Relaxed structures: CoNiSi4

One point defect at a time was put into CoNiSi4: Si vacancy (next to 1 Co and 3 Ni); Co-on-Si antisite (next to 3 Co, 1 Ni and 6 Si); Si-on-Co antisite. The perfect cell has 36 atoms. Its lattice was held, and the atoms relaxed.

CoNiSi4 (C2/m), relaxed in PBE:
{"group": "C2/m", "cell": {"a": 6.588, "b": 3.803, "c": 12.661, "beta": 99.99}, "sites": [["Co", "4i", 0.1247, 0, 0.374], ["Ni", "4i", 0.1254, 0.5, 0.8761], ["Si", "4i", 0.0609, 0.5, 0.6825], ["Si", "4i", 0.0642, 0, 0.1922], ["Si", "4i", 0.1867, 0, 0.5605], ["Si", "4i", 0.1878, 0.5, 0.0638]]}

A neutral Si vacancy (next to 1 Co and 3 Ni) in CoNiSi4 (C2/m), 36-atom cell, relaxed in PBE:
35
Lattice="0 -6.5877 0 -5.7051 -3.2938 0 1.9017 -1.0979 -12.4695" pbc="T T T"
Si -3.796 -6.592 -11.714
Si -0.01 -6.593 -11.719
Si -1.902 -3.282 -11.719
Ni -3.817 -8.794 -10.922
Ni -1.9 -5.472 -10.922
Ni 0.009 -2.201 -10.92
Si -1.904 -7.684 -10.074
Si -3.804 -4.394 -10.056
Si 0.002 -4.39 -10.056
Si -3.808 -8.792 -8.508
Si -1.896 -5.482 -8.508
Si 0 -2.196 -8.508
Co -1.914 -7.678 -7.798
Co -3.802 -4.406 -7.777
Co 0.013 -4.386 -7.777
Si -0.001 -6.589 -6.992
Si -1.901 -3.292 -6.992
Si -3.802 -6.589 -6.931
Si -1.903 -7.685 -5.449
Si -3.802 -4.397 -5.44
Si 0.006 -4.391 -5.44
Co -0.001 -6.591 -4.692
Co -1.899 -3.291 -4.692
Co -3.799 -6.59 -4.592
Si -3.804 -8.797 -3.955
Si -1.891 -5.482 -3.955
Si -0.005 -2.193 -3.948
Si -0.001 -6.589 -2.408
Si -1.901 -3.292 -2.408
Ni -3.804 -8.752 -1.584
Ni -1.93 -5.505 -1.584
Ni 0.023 -2.209 -1.574
Si -1.896 -7.689 -0.811
Si -3.804 -4.381 -0.814
Si -0.01 -4.397 -0.814

A neutral Co-on-Si antisite (next to 3 Co, 1 Ni and 6 Si) in CoNiSi4 (C2/m), 36-atom cell, spin-polarized, relaxed in PBE:
36
Lattice="0 -6.5877 0 -5.7051 -3.2938 0 1.9017 -1.0979 -12.4695" pbc="T T T"
Si -3.803 -6.588 -11.684
Si 0.001 -6.588 -11.656
Si -1.901 -3.294 -11.684
Ni -3.798 -8.781 -10.915
Ni -1.906 -5.487 -10.927
Ni 0.001 -2.201 -10.915
Si -1.9 -7.682 -10.069
Si -3.801 -4.393 -10.069
Si -0.002 -4.395 -10.069
Si -3.802 -8.783 -8.506
Si -1.904 -5.489 -8.517
Si 0 -2.197 -8.506
Co -1.901 -7.676 -7.8
Co -3.798 -4.395 -7.8
Co -0.008 -4.397 -7.8
Si -3.816 -6.594 -7.007
Si 0.011 -6.594 -7.003
Si -1.902 -3.28 -7.007
Si -1.902 -7.68 -5.459
Si -3.8 -4.394 -5.459
Si -0.005 -4.395 -5.459
Co -3.805 -6.588 -4.685
Co 0 -6.588 -4.682
Co -1.903 -3.292 -4.685
Si -3.804 -8.783 -3.979
Si -0.001 -2.196 -3.979
Co -1.903 -5.489 -3.891
Si -3.762 -6.564 -2.416
Si -0.039 -6.565 -2.413
Si -1.902 -3.342 -2.416
Ni -3.802 -8.783 -1.571
Ni 0 -2.197 -1.571
Ni -1.9 -5.491 -1.477
Si -1.901 -7.71 -0.791
Si -3.823 -4.38 -0.797
Si 0.021 -4.38 -0.791

A neutral Si-on-Co antisite in CoNiSi4 (C2/m), 36-atom cell, relaxed in PBE:
36
Lattice="0 -6.5877 0 -5.7051 -3.2938 0 1.9017 -1.0979 -12.4695" pbc="T T T"
Si -3.8 -6.59 -11.655
Si -0.002 -6.59 -11.656
Si -1.901 -3.291 -11.656
Ni -3.806 -8.789 -10.911
Ni -1.899 -5.485 -10.911
Ni 0.002 -2.197 -10.91
Si -1.903 -7.685 -10.091
Si -3.803 -4.394 -10.087
Si 0.002 -4.391 -10.087
Si -3.804 -8.802 -8.543
Si -1.886 -5.48 -8.543
Si -0.014 -2.188 -8.543
Co -1.908 -7.682 -7.818
Co -3.803 -4.399 -7.814
Co 0.006 -4.388 -7.814
Si -3.804 -6.587 -7.173
Si 0 -6.588 -7.053
Si -1.902 -3.294 -7.053
Si -1.802 -7.743 -5.552
Si -0.1 -4.449 -5.549
Si -3.804 -4.277 -5.549
Si -3.804 -6.587 -4.699
Co -0.001 -6.587 -4.666
Co -1.902 -3.294 -4.666
Si -3.804 -8.874 -3.878
Si -1.824 -5.444 -3.878
Si -0.08 -2.15 -3.877
Si -3.803 -6.588 -2.27
Si 0 -6.588 -2.342
Si -1.902 -3.294 -2.342
Ni -3.803 -8.775 -1.53
Ni -1.909 -5.494 -1.53
Ni 0.007 -2.2 -1.53
Si -1.888 -7.694 -0.758
Si -3.803 -4.375 -0.759
Si -0.015 -4.4 -0.759
